Cubic Ag2TaNbO6 from first principles

Ag2TaNbO6 was derived from Li2TaNbO6 (Fm-3m; itself made from K2TaNbO6 by substitution) by replacing Li by Ag.

Method
PBEsol: plane-wave DFT (VASP), gave the structure
HSE06@PBE: hybrid DFT (GPAW), at the PBEsol geometry
SevenNet-l3i5: machine-learned potential, relaxed for itself

Computing times, on virtual CPUs of a shared server
Method | k-points | One run
PBEsol (VASP) | 5×5×5 | not given
r2SCAN (VASP) | 5×5×5 | not given
HSE06@PBE (GPAW) | 3×3×3 | 1.8 min on 4 CPUs
SevenNet-l3i5 | n/a | under 1 s on 1 CPU
One run is the wall time to compute the 10-atom cell from scratch, at fixed geometry with those k-points, plus any analysis of its bands, orbitals and charges, which differs between methods.

A machine-learned potential finds that this structure, once disturbed, distorts and gains at least 24 meV per atom. The HSE06@PBE k-mesh misses a band edge, which was reached by a step of 0.08 eV along the PBEsol bands.

Properties
Property | Method and value
Band gap (eV) | PBEsol gives 1.63, HSE06@PBE gives 3.38
Formation energy (eV/atom) | PBEsol gives −1.954, SevenNet-l3i5 gives −1.854
Volume per atom (Å³) | PBEsol gives 12.34, SevenNet-l3i5 gives 12.90
Bulk modulus (GPa) | SevenNet-l3i5 gives 201
Harmonic-mean hole mass (m_e) | PBEsol gives 1.58

In PBEsol the gap is nearly direct; the valence edge is mainly O p and Ag d; the conduction edge is mainly Ag s.

Stability
At 0 K, PBEsol finds it unstable, with imaginary vibration at the zone centre (down to 155i cm⁻¹).

Structure
The crystal is cubic (Fm-3m). Its primitive cell in fractional coordinates:
a, b, c = 5.588, 5.588, 5.588 Å; α, β, γ = 60°, 60°, 60°
Ag 0.25 0.25 0.25
Ag 0.75 0.75 0.75
O 0.7503 0.2497 0.2497
O 0.2497 0.7503 0.7503
O 0.2497 0.7503 0.2497
O 0.7503 0.2497 0.7503
O 0.2497 0.2497 0.7503
O 0.7503 0.7503 0.2497
Nb 0 0 0
Ta 0.5 0.5 0.5